Relaxed structures: HfZrO4

One point defect at a time was put into strained HfZrO4: O vacancy (next to 2 Zr); Zr vacancy. The perfect cell has 24 atoms. Its lattice was held, and the atoms relaxed.

HfZrO4 (P-4m2), under +2.4% of biaxial strain in the (001) plane, relaxed in PBE (Quantum ESPRESSO):
{"group": "P-4m2", "cell": {"a": 3.698, "c": 5.217}, "sites": [["Hf", "1c", 0.5, 0.5, 0.5], ["O", "2g", 0, 0.5, 0.1915], ["O", "2g", 0, 0.5, 0.6893], ["Zr", "1a", 0, 0, 0]]}

A neutral O vacancy (next to 2 Zr) in HfZrO4 (P-4m2), under +2.4% of biaxial strain in the (001) plane, 24-atom cell, relaxed in PBE (Quantum ESPRESSO):
23
Lattice="-3.6984 -3.6984 5.2171 3.6984 -3.6984 -5.2171 3.6984 3.6984 5.2171" pbc="T T T"
O 3.681 -1.934 -1.619
Zr 0.031 -3.698 -0.029
Zr 3.668 -3.698 -0.029
Zr 0.018 0 0.027
Zr 3.68 0 0.027
O 0.014 -5.56 0.998
O 0.014 -1.836 0.998
O 3.684 -1.836 0.998
O 1.849 -3.698 1.586
O 1.849 0 1.6
O 5.548 0 1.704
Hf 1.849 -1.827 2.61
Hf 1.849 1.827 2.61
O -0.017 -1.764 3.599
O 3.716 -1.764 3.599
O 3.716 1.764 3.599
O -1.849 -3.698 4.205
O 1.849 -3.698 4.226
O 1.849 0 4.203
O -0.014 -1.862 6.215
O 1.849 0 6.841
Hf 1.849 -1.828 7.818
Hf 1.849 1.828 7.818

A neutral Zr vacancy in HfZrO4 (P-4m2), under +2.4% of biaxial strain in the (001) plane, 24-atom cell, spin-polarized, relaxed in PBE (Quantum ESPRESSO):
{"group": "I-4m2", "cell": {"a": 7.397, "c": 10.434}, "sites": [["Hf", "8h", 0.2452, 0.2548, 0.25], ["O", "8i", 0, 0.2406, 0.4024], ["O", "8i", 0, 0.2533, 0.6571], ["O", "8i", 0, 0.2626, 0.8914], ["O", "8i", 0, 0.2788, 0.1542], ["Zr", "2b", 0, 0, 0.5], ["Zr", "4f", 0, 0.5, 0.0078]]}
